Relaxed structures: AgCuSb

Films of AgCuSb were cut with (001) or (100) faces. Each has the bulk's composition, and bare surfaces. Indices refer to the conventional cell of the ordered crystal (P4/nmm). The in-plane lattice was held at the bulk's, and all atoms relaxed.

AgCuSb (P4/nmm), relaxed in r2SCAN (our DFT code):
{"group": "P4/nmm", "origin": 2, "cell": {"a": 4.242, "c": 6.282}, "sites": [["Ag", "2c", 0.25, 0.25, 0.7252], ["Cu", "2a", 0.25, 0.75, 0], ["Sb", "2c", 0.25, 0.25, 0.2732]]}

AgCuSb (P4/nmm), relaxed in PBEsol (our DFT code):
{"group": "P4/nmm", "origin": 2, "cell": {"a": 4.189, "c": 6.235}, "sites": [["Ag", "2c", 0.25, 0.25, 0.7277], ["Cu", "2a", 0.25, 0.75, 0], ["Sb", "2c", 0.25, 0.25, 0.2795]]}

AgCuSb (P4/nmm), relaxed in vdW-DF3-opt2 (Quantum ESPRESSO):
{"group": "P4/nmm", "origin": 2, "cell": {"a": 4.231, "c": 6.289}, "sites": [["Ag", "2c", 0.25, 0.25, 0.7279], ["Cu", "2a", 0.25, 0.75, 0], ["Sb", "2c", 0.25, 0.25, 0.2788]]}

AgCuSb (P4/nmm), relaxed in r2SCAN+SOC (our DFT code):
{"group": "P4/nmm", "origin": 2, "cell": {"a": 4.24, "c": 6.287}, "sites": [["Ag", "2c", 0.25, 0.25, 0.725], ["Cu", "2a", 0.25, 0.75, 0], ["Sb", "2c", 0.25, 0.25, 0.2733]]}

The (001) surface of AgCuSb (P4/nmm), 12.6 Å film, relaxed in r2SCAN (our DFT code):
12
Lattice="4.2428 0 0 0 4.2428 0 0 0 22.8193" pbc="T T F"
Sb 2.121 0 6.482
Ag 0 2.121 6.628
Cu 0 0 8.265
Cu 2.121 2.121 8.265
Ag 2.121 0 9.942
Sb 0 2.121 10.02
Sb 2.121 0 12.8
Ag 0 2.121 12.878
Cu 0 0 14.554
Cu 2.121 2.121 14.554
Ag 2.121 0 16.191
Sb 0 2.121 16.337

The (001) surface of AgCuSb (P4/nmm), 12.6 Å film, relaxed in PBEsol (our DFT code):
12
Lattice="4.1888 0 0 0 4.1888 0 0 0 22.8193" pbc="T T F"
Sb 2.094 0 6.476
Ag 0 2.094 6.644
Cu 0 0 8.282
Cu 2.094 2.094 8.282
Ag 2.094 0 9.945
Sb 0 2.094 10.062
Sb 2.094 0 12.757
Ag 0 2.094 12.875
Cu 0 0 14.538
Cu 2.094 2.094 14.538
Ag 2.094 0 16.176
Sb 0 2.094 16.343

The (001) surface of AgCuSb (P4/nmm), 12.6 Å film, relaxed in vdW-DF3-opt2 (Quantum ESPRESSO):
12
Lattice="4.2299 0 0 0 4.2299 0 0 0 22.8193" pbc="T T F"
Sb 2.115 0 6.405
Ag 0 2.115 6.588
Cu 0 0 8.243
Cu 2.115 2.115 8.243
Ag 2.115 0 9.923
Sb 0 2.115 10.046
Sb 2.115 0 12.774
Ag 0 2.115 12.896
Cu 0 0 14.577
Cu 2.115 2.115 14.577
Ag 2.115 0 16.232
Sb 0 2.115 16.415

The (001) surface of AgCuSb (P4/nmm), 12.6 Å film, relaxed in r2SCAN+SOC (our DFT code):
12
Lattice="4.2397 0 0 0 4.2397 0 0 0 22.8193" pbc="T T F"
Sb 2.12 0 6.466
Ag 0 2.12 6.624
Cu 0 0 8.26
Cu 2.12 2.12 8.26
Ag 2.12 0 9.943
Sb 0 2.12 10.015
Sb 2.12 0 12.805
Ag 0 2.12 12.876
Cu 0 0 14.559
Cu 2.12 2.12 14.559
Ag 2.12 0 16.195
Sb 0 2.12 16.353

The (100) surface of AgCuSb (P4/nmm), 12.5 Å film, relaxed in r2SCAN (our DFT code):
18
Lattice="4.2428 0 0 0 6.2786 0 0 0 23.421" pbc="T T F"
Sb 0 1.347 6.213
Ag 0 4.194 6.605
Cu 2.121 6.155 6.679
Ag 2.121 1.721 8.497
Cu 0 6.217 8.451
Sb 2.121 4.465 8.65
Sb 0 1.691 10.6
Ag 0 4.545 10.661
Cu 2.121 6.277 10.671
Cu 0 0.002 12.75
Ag 2.121 1.733 12.76
Sb 2.121 4.587 12.821
Sb 0 1.814 14.771
Ag 0 4.557 14.924
Cu 2.121 0.062 14.97
Cu 0 0.123 16.742
Ag 2.121 2.085 16.816
Sb 2.121 4.932 17.208

The (100) surface of AgCuSb (P4/nmm), 12.5 Å film, relaxed in PBEsol (our DFT code):
18
Lattice="4.1888 0 0 0 6.2355 0 0 0 23.421" pbc="T T F"
Sb 0 1.365 6.31
Ag 0 4.201 6.661
Cu 2.094 6.073 6.718
Ag 2.094 1.678 8.518
Cu 0 6.164 8.525
Sb 2.094 4.385 8.691
Sb 0 1.718 10.613
Ag 0 4.53 10.687
Cu 2.094 6.233 10.667
Ag 2.094 1.706 12.734
Cu 0 0.002 12.754
Sb 2.094 4.517 12.808
Sb 0 1.851 14.73
Cu 2.094 0.071 14.896
Ag 0 4.558 14.903
Cu 0 0.162 16.703
Ag 2.094 2.034 16.76
Sb 2.094 4.87 17.111

The (100) surface of AgCuSb (P4/nmm), 12.5 Å film, relaxed in vdW-DF3-opt2 (Quantum ESPRESSO):
18
Lattice="4.2299 0 0 0 6.2918 0 0 0 23.421" pbc="T T F"
Sb 0 1.362 6.225
Ag 0 4.235 6.568
Cu 2.115 6.127 6.651
Ag 2.115 1.689 8.479
Cu 0 6.219 8.469
Sb 2.115 4.428 8.652
Sb 0 1.729 10.6
Ag 0 4.574 10.668
Cu 2.115 6.29 10.661
Cu 0 0.001 12.76
Ag 2.115 1.718 12.753
Sb 2.115 4.563 12.821
Sb 0 1.863 14.769
Ag 0 4.603 14.941
Cu 2.115 0.072 14.951
Cu 0 0.164 16.77
Ag 2.115 2.057 16.853
Sb 2.115 4.929 17.196

The (100) surface of AgCuSb (P4/nmm), 12.5 Å film, relaxed in r2SCAN+SOC (our DFT code):
18
Lattice="4.2397 0 0 0 6.288 0 0 0 23.421" pbc="T T F"
Sb 0 1.352 6.215
Ag 0 4.201 6.61
Cu 2.12 6.167 6.685
Ag 2.12 1.727 8.498
Cu 0 6.228 8.453
Sb 2.12 4.471 8.65
Sb 0 1.696 10.602
Ag 0 4.555 10.661
Cu 2.12 6.287 10.67
Cu 0 0.001 12.751
Ag 2.12 1.733 12.76
Sb 2.12 4.592 12.819
Sb 0 1.817 14.771
Ag 0 4.561 14.923
Cu 2.12 0.059 14.968
Cu 0 0.121 16.736
Ag 2.12 2.087 16.811
Sb 2.12 4.936 17.206
